NbTi2SnS8 (C2)

The starting structure is that of SnS2 (P-3m1), with 1/2 of the Sn replaced by Ti and 1/4 of the Sn replaced by Nb in one ordered arrangement.

Method
Our DFT code relaxed the cell in r2SCAN+D3(BJ), with our DFT code's soft PAW datasets, plane waves to 500 eV, Gaussian smearing of 0.1 eV. That geometry also served for the hybrid HSE06+D3(BJ) (our DFT code). A copy was also relaxed with rVV10 (our DFT code).

Computing times, on virtual CPUs of a shared AMD EPYC server
Method | k-points | One run
r2SCAN+D3(BJ) (our DFT code) | 5×5×5 | 88 s on 1 CPU
r2SCAN+D3(BJ) (VASP) | 5×5×5 | not given
rVV10 (our DFT code) | 5×5×5 | 61 s on 1 CPU
v2-sregTM (VASP) | 5×5×5 | not given
r2SCAN (our DFT code) | 5×5×5 | 53 s on 1 CPU
HSE06+D3(BJ) (our DFT code) | 5×5×5 | 1.7 min on 4 CPUs
One run is the wall time to compute the 12-atom cell from scratch, at fixed geometry with those k-points, plus any analysis of its bands, orbitals and charges, which differs between methods.

The formation energy's elemental references include the S8 molecule. HSE06+D3(BJ) tends to make a metal's bands too wide and its moments too large, so a GGA is often nearer to measurement. The density of states is a broadened average over interpolated bands, and can be 20% or more from the value at the Fermi level itself.

Structure
Monoclinic, C2 (No. 5), with a = 11.481 Å, b = 7.051 Å, c = 6.089 Å, β = 90.0°
S 4c (0.3782, 0.259, 0.170), 4c (0.1234, 0.233, 0.824), 4c (0.1236, 0.497, 0.350), 4c (0.1248, 0.001, 0.330)
Ti 2a (0, 0.001, 0), 2b (0, 0.258, 1/2)
Nb 2b (0, 0.772, 1/2)
Sn 2a (0, 0.490, 0)

Properties
Property | r2SCAN+D3(BJ) | HSE06+D3(BJ) | rVV10
Formation energy (eV/atom) | −1.200 | n/a | −1.087
Volume per atom (Å³) | 20.54 | n/a | 21.23
Density of states within 0.4 eV of E_F (states/eV per atom) | 0.33 | 0.24 | 0.30
Highest phonon at Γ (cm⁻¹) | n/a | n/a | 352

It has no band gap in r2SCAN+D3(BJ), and the states at the Fermi level are mainly Ti d and Nb d. It has none in HSE06+D3(BJ) either.

Stability
At 0 K, rVV10 finds it unstable, with imaginary vibration at the zone centre (down to 65i cm⁻¹).